Relaxed structures: K2CdSnS4

Films of K2CdSnS4 were cut with (001) or (100) faces. Each has the bulk's composition, and bare surfaces. The in-plane lattice was held at the bulk's, and all atoms relaxed.

The (100) surface of K2CdSnS4 (I-42m), 15.4 Å film, relaxed in HSE06:
32
Lattice="7.8706 0 0 0 6.7793 0 0 0 27.1657" pbc="T T F"
S 2.512 1.542 6.384
S 5.358 5.237 6.384
Sn 3.935 0 7.547
Cd 3.935 3.39 7.459
K 0 3.39 7.79
K 0 0 7.925
S 5.242 1.583 8.841
S 2.629 5.196 8.841
S 1.275 1.82 10.378
S 6.595 4.959 10.378
K 3.935 0 11.523
K 3.935 3.39 11.468
Cd 0 0 11.742
Sn 0 3.39 11.686
S 6.54 1.845 12.965
S 1.33 4.934 12.965
S 2.605 1.544 14.201
S 5.266 5.235 14.201
Cd 3.935 3.39 15.423
Sn 3.935 0 15.48
K 0 3.39 15.642
K 0 0 15.698
S 5.21 1.569 16.788
S 2.66 5.21 16.788
S 1.307 1.807 18.324
S 6.564 4.973 18.324
K 3.935 3.39 19.24
K 3.935 0 19.375
Sn 0 3.39 19.619
Cd 0 0 19.707
S 6.448 1.847 20.782
S 1.423 4.932 20.782

The (100) surface of K2CdSnS4 (I-42m), 15.4 Å film, relaxed in PBEsol:
32
Lattice="7.6992 0 0 0 6.699 0 0 0 27.1657" pbc="T T F"
S 2.446 1.546 6.519
S 5.253 5.153 6.519
Cd 3.85 3.35 7.65
Sn 3.85 0 7.713
K 0 3.35 7.876
K 0 0 8.016
S 5.169 1.581 9.017
S 2.53 5.118 9.017
S 1.287 1.783 10.398
S 6.412 4.916 10.398
K 3.85 0 11.589
K 3.85 3.35 11.562
Sn 0 3.35 11.717
Cd 0 0 11.756
S 6.365 1.799 13.009
S 1.334 4.9 13.009
S 2.515 1.55 14.156
S 5.184 5.149 14.156
Sn 3.85 0 15.448
Cd 3.85 3.35 15.41
K 0 0 15.604
K 0 3.35 15.577
S 5.137 1.566 16.768
S 2.563 5.133 16.768
S 1.319 1.768 18.149
S 6.38 4.931 18.149
K 3.85 3.35 19.15
K 3.85 0 19.29
Cd 0 0 19.516
Sn 0 3.35 19.453
S 6.296 1.803 20.647
S 1.403 4.896 20.647

The (100) surface of K2CdSnS4 (I-42m), 15.4 Å film, relaxed in r2SCAN:
32
Lattice="7.8022 0 0 0 6.7625 0 0 0 27.1657" pbc="T T F"
S 2.486 1.544 6.442
S 5.316 5.219 6.442
Sn 3.901 0 7.625
Cd 3.901 3.381 7.553
K 0 3.381 7.806
K 0 0 7.96
S 5.218 1.583 8.928
S 2.585 5.18 8.928
S 1.285 1.813 10.377
S 6.517 4.949 10.377
K 3.901 3.381 11.525
K 3.901 0 11.552
Cd 0 0 11.742
Sn 0 3.381 11.692
S 6.467 1.835 12.983
S 1.335 4.928 12.983
S 2.566 1.546 14.183
S 5.236 5.216 14.183
Cd 3.901 3.381 15.424
Sn 3.901 0 15.474
K 0 0 15.641
K 0 3.381 15.614
S 5.186 1.568 16.789
S 2.616 5.195 16.789
S 1.316 1.799 18.238
S 6.486 4.964 18.238
K 3.901 3.381 19.205
K 3.901 0 19.36
Sn 0 3.381 19.541
Cd 0 0 19.612
S 6.387 1.837 20.724
S 1.415 4.925 20.724
